Relaxed structures: WPt5

In WPt5, a fraction x of the W atoms was replaced by Mn. Every composition used one cell of 12 atoms with 2 of these sites, and the atoms and the lattice relaxed.

WPt5 (P2/m), relaxed in HSEsol:
{"group": "P2/m", "cell": {"a": 3.88, "b": 3.95, "c": 6.131, "beta": 108.43}, "sites": [["Pt", "1e", 0.5, 0.5, 0], ["Pt", "2m", 0.3427, 0, 0.6853], ["Pt", "2n", 0.1627, 0.5, 0.3255], ["W", "1a", 0, 0, 0]]}

MnWPt10 (C2/m), spin-polarized, not the ground state, relaxed in PBEsol:
{"group": "C2/m", "cell": {"a": 7.772, "b": 7.882, "c": 6.151, "beta": 108.43}, "sites": [["Mn", "2a", 0, 0, 0], ["Pt", "4e", 0.25, 0.25, 0], ["Pt", "4i", 0.1696, 0, 0.6781], ["Pt", "4i", 0.1704, 0.5, 0.682], ["Pt", "8j", 0.0825, 0.2522, 0.3291], ["W", "2b", 0, 0.5, 0]]}

MnWPt10 (C2/m), spin-polarized, not the ground state, relaxed in HSE06 (doubtful):
{"group": "C2/m", "cell": {"a": 7.84, "b": 7.903, "c": 6.177, "beta": 108.42}, "sites": [["Mn", "2a", 0, 0, 0], ["Pt", "4e", 0.25, 0.25, 0], ["Pt", "4i", 0.1683, 0.5, 0.686], ["Pt", "4i", 0.1726, 0, 0.6771], ["Pt", "8j", 0.083, 0.2534, 0.3307], ["W", "2b", 0, 0.5, 0]]}

MnWPt10 (C2/m), spin-polarized, not the ground state, relaxed in HSEsol:
{"group": "C2/m", "cell": {"a": 7.779, "b": 7.839, "c": 6.132, "beta": 108.41}, "sites": [["Mn", "2a", 0, 0, 0], ["Pt", "4e", 0.25, 0.25, 0], ["Pt", "4i", 0.1686, 0.5, 0.685], ["Pt", "4i", 0.1719, 0, 0.6767], ["Pt", "8j", 0.083, 0.2531, 0.3307], ["W", "2b", 0, 0.5, 0]]}

MnPt5 (P2/m), spin-polarized, relaxed in r2SCAN:
{"group": "P2/m", "cell": {"a": 3.893, "b": 3.907, "c": 6.265, "beta": 108.05}, "sites": [["Mn", "1a", 0, 0, 0], ["Pt", "1e", 0.5, 0.5, 0], ["Pt", "2m", 0.3395, 0, 0.6788], ["Pt", "2n", 0.1674, 0.5, 0.3348]]}

MnPt5 (P2/m), spin-polarized, relaxed in PBEsol:
{"group": "P2/m", "cell": {"a": 3.869, "b": 3.889, "c": 6.176, "beta": 108.19}, "sites": [["Mn", "1a", 0, 0, 0], ["Pt", "1e", 0.5, 0.5, 0], ["Pt", "2m", 0.3398, 0, 0.6793], ["Pt", "2n", 0.1662, 0.5, 0.3327]]}

MnPt5 (started in P2/m), spin-polarized, relaxed in HSEsol:
{"group": "Cmmm", "cell": {"a": 3.848, "b": 11.861, "c": 3.872}, "sites": [["Mn", "2a", 0, 0, 0], ["Pt", "2c", 0, 0.5, 0.5], ["Pt", "4i", 0, 0.3379, 0], ["Pt", "4j", 0, 0.1672, 0.5]]}
